Relaxed structures: Ta2BP

The outermost plane of B on both faces of a (11-20) film of Ta2BP was replaced by C, Al or Ga. The film has 20 atoms in its cell. They relaxed, at the in-plane lattice that an earlier step gave it.

A (11-20) film of Ta2BP, about 8 Å thick (on the ordered crystal's own axes), relaxed in PBEsol:
20
Lattice="6.0729 -0.0003 0 -1.8292 5.4758 0 0 0 19.6662" pbc="T T F"
P 3.036 0 6.206
B -0.915 2.738 6.534
Ta 0.897 1.264 6.731
Ta 3.346 4.212 6.731
Ta 4.27 1.419 8.085
Ta -0.026 4.057 8.085
B 0 0 8.228
P 2.122 2.738 8.155
P 3.036 0 9.833
Ta 0.824 1.335 9.833
B -0.915 2.738 9.833
Ta 3.42 4.14 9.833
B 0 0 11.438
P 2.122 2.738 11.511
Ta 4.27 1.419 11.581
Ta -0.026 4.057 11.581
Ta 0.897 1.264 12.935
Ta 3.346 4.212 12.935
B -0.915 2.738 13.133
P 3.036 0 13.461

A (11-20) film of Ta2BP, about 8 Å thick (on the ordered crystal's own axes), with C for the outermost B, relaxed in PBEsol:
20
Lattice="6.0729 -0.0003 0 -1.8292 5.4758 0 0 0 20.2549" pbc="T T F"
P 3.036 0 6.512
Ta 0.827 1.343 7.02
C -0.915 2.738 6.953
Ta 3.417 4.132 7.02
Ta 4.297 1.387 8.354
Ta -0.053 4.088 8.354
B 0 0 8.49
P 2.122 2.738 8.487
P 3.036 0 10.127
Ta 0.801 1.293 10.127
B -0.915 2.738 10.127
Ta 3.442 4.183 10.127
B 0 0 11.765
P 2.122 2.738 11.768
Ta 4.297 1.387 11.901
Ta -0.053 4.088 11.901
Ta 0.827 1.343 13.234
Ta 3.417 4.132 13.234
C -0.915 2.738 13.302
P 3.036 0 13.743

A (11-20) film of Ta2BP, about 8 Å thick (on the ordered crystal's own axes), with Al for the outermost B, relaxed in PBEsol:
20
Lattice="6.0729 -0.0003 0 -1.8292 5.4758 0 0 0 20.2549" pbc="T T F"
Al -0.915 2.738 6.069
P 3.036 0 6.441
Ta 0.991 1.072 7.015
Ta 3.252 4.404 7.015
P 2.122 2.738 8.348
Ta 4.225 1.423 8.475
Ta 0.018 4.053 8.475
B 0 0 8.6
P 3.036 0 10.127
Ta 0.852 1.381 10.127
B -0.915 2.738 10.127
Ta 3.391 4.094 10.127
B 0 0 11.655
Ta 4.225 1.423 11.78
Ta 0.018 4.053 11.78
P 2.122 2.738 11.907
Ta 0.991 1.072 13.24
Ta 3.252 4.404 13.24
P 3.036 0 13.814
Al -0.915 2.738 14.186

A (11-20) film of Ta2BP, about 8 Å thick (on the ordered crystal's own axes), with Ga for the outermost B, relaxed in PBEsol:
20
Lattice="6.0729 -0.0003 0 -1.8292 5.4758 0 0 0 20.2549" pbc="T T F"
Ga -0.915 2.738 6.115
P 3.036 0 6.456
Ta 0.984 1.083 7.011
Ta 3.259 4.392 7.011
P 2.122 2.738 8.347
Ta 4.224 1.415 8.482
Ta 0.019 4.06 8.482
B 0 0 8.594
P 3.036 0 10.127
Ta 0.849 1.379 10.127
B -0.915 2.738 10.127
Ta 3.394 4.097 10.127
B 0 0 11.661
Ta 4.224 1.415 11.773
Ta 0.019 4.06 11.773
P 2.122 2.738 11.908
Ta 0.984 1.083 13.244
Ta 3.259 4.392 13.244
P 3.036 0 13.799
Ga -0.915 2.738 14.14
